Relaxed structures: Mg2CdHg3O6

Biaxial strain was applied to Mg2CdHg3O6 in the (0001) plane. Positive strain is tensile. The atoms and the rest of the lattice relaxed, so that the only stress is the imposed one.

Mg2CdHg3O6 (R3), -1% biaxial strain in the (0001) plane, relaxed in PBEsol:
{"group": "R3", "cell": {"a": 5.921, "c": 17.704}, "sites": [["Cd", "3a", 0, 0, 0.1715], ["Hg", "9b", 0.0055, 0.6516, 0.3412], ["Mg", "3a", 0, 0, 0.4952], ["Mg", "3a", 0, 0, 0.8336], ["O", "3a", 0, 0, 0.292], ["O", "3a", 0, 0, 0.6055], ["O", "3a", 0, 0, 0.9441], ["O", "9b", 0.0243, 0.6878, 0.4651]]}

Mg2CdHg3O6 (R3), +1% biaxial strain in the (0001) plane, relaxed in PBEsol:
{"group": "R3", "cell": {"a": 6.041, "c": 17.355}, "sites": [["Cd", "3a", 0, 0, 0.8326], ["Hg", "9b", 0.0158, 0.6773, 0.9941], ["Mg", "3a", 0, 0, 0.1666], ["Mg", "3a", 0, 0, 0.5047], ["O", "3a", 0, 0, 0.0533], ["O", "3a", 0, 0, 0.3918], ["O", "3a", 0, 0, 0.7085], ["O", "9b", 0.0027, 0.6437, 0.8665]]}

Mg2CdHg3O6 (R3), +2% biaxial strain in the (0001) plane, relaxed in PBEsol:
{"group": "R3", "cell": {"a": 6.101, "c": 17.167}, "sites": [["Cd", "3a", 0, 0, 0.1657], ["Hg", "9b", 0.0049, 0.6577, 0.338], ["Mg", "3a", 0, 0, 0.4952], ["Mg", "3a", 0, 0, 0.8332], ["O", "3a", 0, 0, 0.2916], ["O", "3a", 0, 0, 0.6096], ["O", "3a", 0, 0, 0.9479], ["O", "9b", 0.0259, 0.6901, 0.4678]]}

Mg2CdHg3O6 (R3), +2% biaxial strain in the (0001) plane, other dimensions held, relaxed in PBEsol:
{"group": "R3", "cell": {"a": 6.101, "c": 17.533}, "sites": [["Cd", "3a", 0, 0, 0.167], ["Hg", "9b", 0.0046, 0.6579, 0.3388], ["Mg", "3a", 0, 0, 0.4963], ["Mg", "3a", 0, 0, 0.8337], ["O", "3a", 0, 0, 0.2907], ["O", "3a", 0, 0, 0.6094], ["O", "3a", 0, 0, 0.9472], ["O", "9b", 0.0254, 0.6896, 0.4666]]}
